Relaxed structures from a DFT study of interstitial As in InSb (F-43m)

They can include metastable forms and reference structures, such as a clean host or a free molecule. Learned potentials proposed many of the starting structures, and made any amorphous part.

A periodic cell (AsIn27Sb27, charge -3), relaxed in HSE06:
55
Lattice="9.7811 0 -9.7811 0 9.7811 -9.7811 9.7811 9.7811 0" pbc="T T T"
Sb 18.055 17.83 -18.028
Sb 11.375 11.379 -17.944
Sb 14.687 14.686 -17.823
In 12.998 9.739 -16.28
In 13.249 16.373 -15.983
In 7.115 9.044 -15.721
Sb 8.183 11.41 -14.665
Sb 11.34 14.605 -14.719
Sb 17.977 14.57 -14.665
Sb 11.327 8.135 -14.647
Sb 14.606 11.387 -14.632
In 7.01 7.153 -13.738
As 14.205 16.794 -13.411
In 12.998 6.499 -13.04
In 3.475 9.59 -13.027
In 12.952 13.053 -12.974
In 9.744 16.216 -13.045
In 9.791 9.852 -12.931
Sb 14.6 14.812 -11.548
Sb 11.354 4.85 -11.417
Sb 14.623 8.127 -11.381
Sb 8.162 8.162 -11.373
Sb 4.868 11.404 -11.354
Sb 17.866 11.415 -11.418
Sb 8.105 14.589 -11.402
Sb 11.349 17.912 -11.448
Sb 11.448 11.376 -11.308
In 16.07 13.05 -9.915
In 12.925 16.213 -9.815
In 6.499 16.263 -9.773
In 13.019 3.306 -9.716
In 9.74 6.498 -9.75
In 6.492 9.737 -9.747
In 9.746 12.982 -9.738
In 13.051 9.768 -9.625
Sb 8.057 4.812 -8.237
Sb 4.803 8.088 -8.168
Sb 11.445 7.974 -8.1
Sb 8.152 11.309 -8.094
Sb 14.812 11.319 -8.071
Sb 11.43 14.564 -8.118
In 9.716 3.245 -6.568
In 6.474 6.448 -6.557
In 13.044 12.865 -6.556
In 9.845 9.665 -6.5
In 6.526 12.966 -6.488
In 9.802 16.175 -6.538
Sb 14.18 9.347 -5.955
Sb 4.816 4.832 -4.911
Sb 8.104 8.074 -4.905
Sb 11.448 11.277 -4.811
In 6.475 3.205 -3.288
In 6.495 9.729 -3.26
In 9.785 12.923 -3.292
In 9.761 9.774 -0.074

A periodic cell (AsIn27Sb27, charge -1), relaxed in HSE06:
55
Lattice="9.7811 0 -9.7811 0 9.7811 -9.7811 9.7811 9.7811 0" pbc="T T T"
In 16.245 16.233 -19.523
Sb 11.335 11.34 -17.968
Sb 14.591 14.502 -18.037
Sb 17.788 17.901 -17.843
In 13.001 9.778 -16.31
In 9.857 13.059 -16.281
In 16.266 13.074 -16.258
In 19.385 16.256 -16.195
Sb 15.505 17.33 -15.558
Sb 11.353 8.126 -14.691
Sb 14.645 11.378 -14.66
Sb 11.473 14.703 -14.696
Sb 8.178 11.496 -14.649
Sb 17.805 14.653 -14.487
As 13.642 17.273 -13.472
In 9.756 9.777 -13.057
In 12.989 6.534 -13.022
In 16.285 9.784 -13.002
In 13.045 13.042 -13.03
In 9.859 16.319 -13.015
In 6.322 6.598 -12.796
Sb 11.367 4.842 -11.433
Sb 14.651 8.127 -11.386
Sb 8.148 8.172 -11.38
Sb 17.976 11.324 -11.35
Sb 11.374 11.415 -11.419
Sb 4.974 11.453 -11.408
Sb 8.182 14.713 -11.385
Sb 11.459 17.918 -11.358
Sb 14.664 14.522 -11.257
In 9.757 6.469 -9.782
In 13.002 9.772 -9.791
In 9.754 13.022 -9.754
In 6.584 3.167 -9.725
In 6.523 9.784 -9.732
In 13.006 16.224 -9.731
In 9.718 19.35 -9.719
Sb 11.358 8.158 -8.163
Sb 14.561 11.489 -8.173
Sb 8.152 4.865 -8.111
Sb 4.863 8.133 -8.145
Sb 8.129 11.422 -8.092
Sb 11.297 14.7 -8.084
In 13.06 6.501 -6.671
In 6.45 0.269 -6.507
In 3.195 3.335 -6.5
In 6.527 6.546 -6.507
In 9.763 9.774 -6.483
Sb 4.87 4.929 -4.879
Sb 11.423 11.404 -4.881
Sb 8.157 8.139 -4.838
In 9.732 12.972 -3.278
In 3.325 0.127 -3.218
In 6.554 3.355 -3.246
In 3.184 3.14 -0.069

A periodic cell (AsIn27Sb27, charge -2, atomic moments summing to 0.5 μB), relaxed in HSE06:
55
Lattice="9.7811 0 -9.7811 0 9.7811 -9.7811 9.7811 9.7811 0" pbc="T T T"
In 16.281 16.257 -19.534
Sb 18.091 17.804 -18.016
Sb 11.391 11.364 -17.949
Sb 14.675 14.637 -17.858
In 13.166 16.178 -15.996
In 7.026 9.246 -15.897
Sb 11.38 8.132 -14.659
Sb 11.297 14.519 -14.664
Sb 17.942 14.673 -14.714
Sb 8.22 11.43 -14.644
Sb 14.626 11.392 -14.632
In 6.883 7.248 -13.79
As 14.11 16.797 -13.442
In 6.485 12.989 -13.05
In 19.507 13.032 -13.061
In 13.027 6.513 -13.016
In 9.853 9.844 -12.951
In 9.726 16.208 -13.04
In 13.102 19.382 -13.003
In 12.989 13.025 -12.941
Sb 14.641 14.8 -11.557
Sb 11.374 4.87 -11.408
Sb 14.658 8.135 -11.363
Sb 8.17 8.177 -11.436
Sb 4.861 11.364 -11.4
Sb 17.861 11.442 -11.417
Sb 8.111 14.585 -11.378
Sb 11.315 17.871 -11.401
Sb 11.48 11.359 -11.276
In 16.071 13.045 -9.881
In 13.019 3.257 -9.761
In 9.746 6.511 -9.765
In 6.502 9.733 -9.776
In 12.973 16.198 -9.816
In 9.757 12.972 -9.732
In 13.102 9.755 -9.591
Sb 8.064 4.831 -8.244
Sb 4.831 8.086 -8.179
Sb 11.442 7.998 -8.066
Sb 8.143 11.313 -8.105
Sb 11.489 14.52 -8.126
Sb 14.879 11.288 -7.995
In 9.714 3.236 -6.613
In 6.497 6.465 -6.551
In 9.891 16.161 -6.555
In 3.256 9.742 -6.51
In 9.829 9.702 -6.484
In 13.094 12.864 -6.489
In 6.532 12.972 -6.493
Sb 14.046 9.171 -5.942
Sb 4.854 4.857 -4.886
Sb 8.115 8.088 -4.893
Sb 11.392 11.352 -4.788
In 6.509 9.742 -3.255
In 9.744 9.796 -0.068

A periodic cell (AsIn27Sb27, charge +1), relaxed in DD-RSH-CAM:
55
Lattice="9.7811 0 -9.7811 0 9.7811 -9.7811 9.7811 9.7811 0" pbc="T T T"
Sb 14.661 14.668 -17.958
Sb 11.429 11.428 -17.905
Sb 17.921 17.918 -17.949
In 13.024 9.761 -16.286
In 9.809 13.061 -16.278
Sb 17.945 14.562 -14.777
Sb 11.391 8.12 -14.69
Sb 8.179 11.431 -14.656
Sb 14.661 11.382 -14.68
Sb 11.42 14.687 -14.662
Sb 14.656 17.888 -14.714
In 6.727 6.458 -13.108
In 9.8 9.766 -13.058
In 12.999 12.993 -13.086
In 16.29 9.775 -13.036
In 19.552 13.033 -13.038
As 13.839 17.079 -12.248
Sb 14.629 14.614 -11.457
Sb 11.396 4.877 -11.427
Sb 8.201 8.121 -11.429
Sb 14.652 8.137 -11.433
Sb 11.403 11.386 -11.419
Sb 17.926 11.405 -11.41
Sb 4.865 11.45 -11.439
Sb 8.125 14.67 -11.422
Sb 11.374 17.888 -11.433
In 6.393 9.653 -9.908
In 13.025 3.271 -9.788
In 9.814 6.515 -9.77
In 13.046 9.771 -9.794
In 9.694 12.963 -9.83
In 9.765 0.056 -9.711
In 6.585 3.271 -9.724
In 3.189 6.449 -9.579
Sb 8.033 11.316 -8.261
Sb 11.417 8.162 -8.155
Sb 14.677 11.404 -8.163
Sb 8.181 4.916 -8.119
Sb 4.869 8.116 -8.106
Sb 11.3 14.56 -8.136
In 13.021 6.492 -6.553
In 9.695 9.762 -6.601
In 6.468 12.967 -6.601
In 6.599 0.057 -6.545
In 6.529 6.518 -6.488
In 13.051 13.032 -6.538
In 9.763 16.287 -6.533
Sb 11.308 11.439 -4.999
Sb 4.872 4.879 -4.906
Sb 8.143 8.16 -4.883
In 3.188 0.196 -3.338
In 6.515 3.276 -3.278
In 3.242 6.503 -3.276
In 9.749 6.494 -3.282
In 6.497 6.519 -0.021

A periodic cell (AsIn27Sb27, atomic moments summing to 0.5 μB), relaxed in DD-RSH-CAM:
55
Lattice="9.7811 0 -9.7811 0 9.7811 -9.7811 9.7811 9.7811 0" pbc="T T T"
In 12.996 12.99 -19.554
In 16.251 16.281 -19.503
Sb 11.368 11.361 -17.936
Sb 14.612 14.584 -17.941
Sb 17.884 17.913 -17.887
In 13.004 9.773 -16.285
In 9.78 13.019 -16.314
In 16.266 13.031 -16.261
In 19.496 16.287 -16.244
Sb 15.53 17.399 -15.528
Sb 11.378 8.134 -14.65
Sb 14.645 11.378 -14.642
Sb 8.175 11.479 -14.607
Sb 11.351 14.608 -14.64
Sb 17.936 14.589 -14.606
As 13.683 17.325 -13.675
In 13.01 6.519 -13.008
In 9.758 9.761 -13.021
In 16.29 9.776 -12.998
In 13.016 13.006 -13.016
In 19.553 12.993 -12.997
In 9.765 16.292 -13.005
In 6.535 6.415 -12.93
Sb 11.388 4.867 -11.389
Sb 8.119 8.145 -11.383
Sb 14.652 8.133 -11.38
Sb 4.9 11.429 -11.39
Sb 11.37 11.397 -11.371
Sb 17.941 11.364 -11.365
Sb 8.127 14.685 -11.364
Sb 11.387 17.905 -11.379
Sb 14.635 14.605 -11.35
In 9.761 6.489 -9.759
In 13.019 9.76 -9.762
In 16.312 13.017 -9.778
In 13.011 16.289 -9.753
In 6.484 9.771 -9.747
In 9.745 13.037 -9.741
In 9.749 19.451 -9.745
Sb 14.599 11.48 -8.178
Sb 8.128 4.873 -8.13
Sb 4.859 8.134 -8.125
Sb 11.383 8.147 -8.118
Sb 8.118 11.397 -8.119
Sb 11.36 14.688 -8.121
In 6.586 0.286 -6.593
In 3.226 3.319 -6.511
In 12.939 6.42 -6.54
In 6.511 6.529 -6.496
In 9.748 9.773 -6.483
Sb 4.871 4.91 -4.868
Sb 8.133 8.138 -4.851
Sb 11.385 11.438 -4.906
In 3.168 0.149 -3.183
In 6.51 3.312 -3.222

A periodic cell (AsIn27Sb27, charge -3), relaxed in DD-RSH-CAM:
55
Lattice="9.7811 0 -9.7811 0 9.7811 -9.7811 9.7811 9.7811 0" pbc="T T T"
In 13.039 13.06 -19.51
In 16.282 16.266 -19.537
Sb 18.051 17.836 -18.011
Sb 11.378 11.381 -17.945
Sb 14.674 14.68 -17.831
In 13.008 9.743 -16.292
In 13.234 16.402 -16.007
In 7.134 9.068 -15.698
Sb 11.342 14.621 -14.718
Sb 18.006 14.566 -14.673
Sb 11.358 8.127 -14.648
Sb 8.21 11.423 -14.649
Sb 14.611 11.389 -14.631
In 7.041 7.129 -13.709
As 14.229 16.756 -13.411
In 6.483 12.973 -13.056
In 13.233 19.347 -13.076
In 12.949 13.061 -12.987
In 9.743 16.218 -13.041
In 9.796 9.837 -12.941
Sb 14.584 14.792 -11.54
Sb 11.374 4.84 -11.408
Sb 14.627 8.122 -11.375
Sb 8.187 8.163 -11.359
Sb 4.857 11.369 -11.385
Sb 17.86 11.418 -11.398
Sb 8.1 14.595 -11.397
Sb 11.342 17.914 -11.442
Sb 11.431 11.386 -11.333
In 16.064 13.046 -9.878
In 9.744 6.48 -9.751
In 6.488 9.733 -9.763
In 12.929 16.224 -9.824
In 13.015 9.761 -9.654
In 9.743 12.985 -9.739
Sb 8.06 4.814 -8.222
Sb 4.815 8.08 -8.169
Sb 11.414 7.992 -8.114
Sb 8.128 11.325 -8.106
Sb 14.727 11.312 -8.08
Sb 11.423 14.58 -8.131
In 9.732 3.255 -6.56
In 6.484 6.451 -6.546
In 9.828 9.687 -6.512
In 13.015 12.881 -6.549
In 6.523 12.989 -6.477
In 9.815 16.188 -6.542
Sb 14.217 9.344 -5.971
Sb 4.832 4.818 -4.91
Sb 8.107 8.086 -4.896
Sb 11.423 11.29 -4.816
In 3.234 6.482 -3.256
In 9.782 12.924 -3.273
In 6.497 9.738 -3.245
In 9.755 9.769 -0.062

A periodic cell (AsIn27Sb27, charge -1), relaxed in DD-RSH-CAM:
55
Lattice="9.7811 0 -9.7811 0 9.7811 -9.7811 9.7811 9.7811 0" pbc="T T T"
In 16.239 16.244 -19.533
Sb 11.348 11.34 -17.962
Sb 14.612 14.514 -18.018
Sb 17.806 17.889 -17.858
In 13 9.777 -16.298
In 9.845 13.053 -16.291
In 16.278 13.059 -16.26
In 19.399 16.262 -16.201
Sb 15.47 17.358 -15.554
Sb 11.349 8.129 -14.681
Sb 14.65 11.379 -14.654
Sb 11.463 14.683 -14.698
Sb 8.173 11.488 -14.65
Sb 17.827 14.641 -14.511
As 13.65 17.307 -13.481
In 12.987 6.522 -13.032
In 9.748 9.777 -13.049
In 16.294 9.778 -13.005
In 13.045 13.04 -13.022
In 19.51 12.988 -13.036
In 9.847 16.307 -13.027
In 6.34 6.58 -12.84
Sb 11.373 4.845 -11.418
Sb 14.643 8.126 -11.4
Sb 8.136 8.161 -11.39
Sb 11.366 11.417 -11.41
Sb 4.957 11.456 -11.391
Sb 8.164 14.706 -11.394
Sb 11.437 17.891 -11.355
Sb 17.962 11.33 -11.348
Sb 14.656 14.543 -11.272
In 9.757 6.481 -9.784
In 13.004 9.774 -9.791
In 9.751 13.04 -9.752
In 6.557 3.185 -9.742
In 6.521 9.782 -9.738
In 13.016 16.239 -9.721
In 9.725 19.364 -9.724
Sb 11.368 8.153 -8.16
Sb 14.576 11.477 -8.168
Sb 8.149 4.864 -8.124
Sb 4.869 8.138 -8.131
Sb 8.141 11.41 -8.102
Sb 11.319 14.694 -8.083
In 13.056 6.488 -6.66
In 6.489 0.252 -6.534
In 3.201 3.317 -6.501
In 6.53 6.54 -6.504
In 9.779 9.776 -6.479
Sb 4.873 4.919 -4.883
Sb 11.412 11.417 -4.866
Sb 8.161 8.139 -4.847
In 3.281 0.147 -3.175
In 6.543 3.338 -3.243
In 3.199 3.164 -0.038

A periodic cell (AsIn27Sb27, charge -2, atomic moments summing to 0.6 μB), relaxed in DD-RSH-CAM:
55
Lattice="9.7811 0 -9.7811 0 9.7811 -9.7811 9.7811 9.7811 0" pbc="T T T"
In 13.023 13.032 -19.548
In 16.278 16.256 -19.526
Sb 11.386 11.372 -17.952
Sb 18.074 17.817 -18.002
Sb 14.659 14.642 -17.859
In 13.158 16.225 -16.018
In 7.028 9.283 -15.892
Sb 11.413 8.126 -14.66
Sb 11.305 14.551 -14.669
Sb 17.984 14.653 -14.726
Sb 8.241 11.431 -14.63
Sb 14.631 11.393 -14.632
In 6.915 7.179 -13.741
As 14.141 16.747 -13.425
In 9.865 9.827 -12.96
In 6.489 12.979 -13.041
In 12.98 13.028 -12.961
In 19.524 13.014 -13.047
In 9.718 16.213 -13.034
In 13.112 19.367 -13.026
Sb 14.614 14.767 -11.539
Sb 11.382 4.868 -11.41
Sb 14.657 8.131 -11.361
Sb 8.187 8.186 -11.429
Sb 4.851 11.355 -11.41
Sb 17.858 11.447 -11.403
Sb 8.111 14.582 -11.37
Sb 11.313 17.881 -11.404
Sb 11.465 11.365 -11.298
In 9.741 6.501 -9.772
In 6.496 9.735 -9.79
In 16.075 13.043 -9.846
In 12.97 16.21 -9.825
In 9.765 12.974 -9.724
In 13.062 9.739 -9.617
Sb 8.069 4.834 -8.228
Sb 4.839 8.084 -8.185
Sb 11.404 8.009 -8.089
Sb 8.124 11.328 -8.114
Sb 11.479 14.546 -8.128
Sb 14.798 11.279 -8.022
In 9.73 3.248 -6.594
In 9.893 16.187 -6.56
In 6.502 6.47 -6.547
In 9.814 9.717 -6.498
In 3.26 9.752 -6.525
In 13.07 12.874 -6.491
In 6.523 12.992 -6.489
Sb 14.091 9.165 -5.92
Sb 4.868 4.837 -4.894
Sb 8.115 8.098 -4.888
Sb 11.384 11.345 -4.799
In 3.267 6.493 -3.238
In 6.511 9.751 -3.241
In 9.743 9.791 -0.06
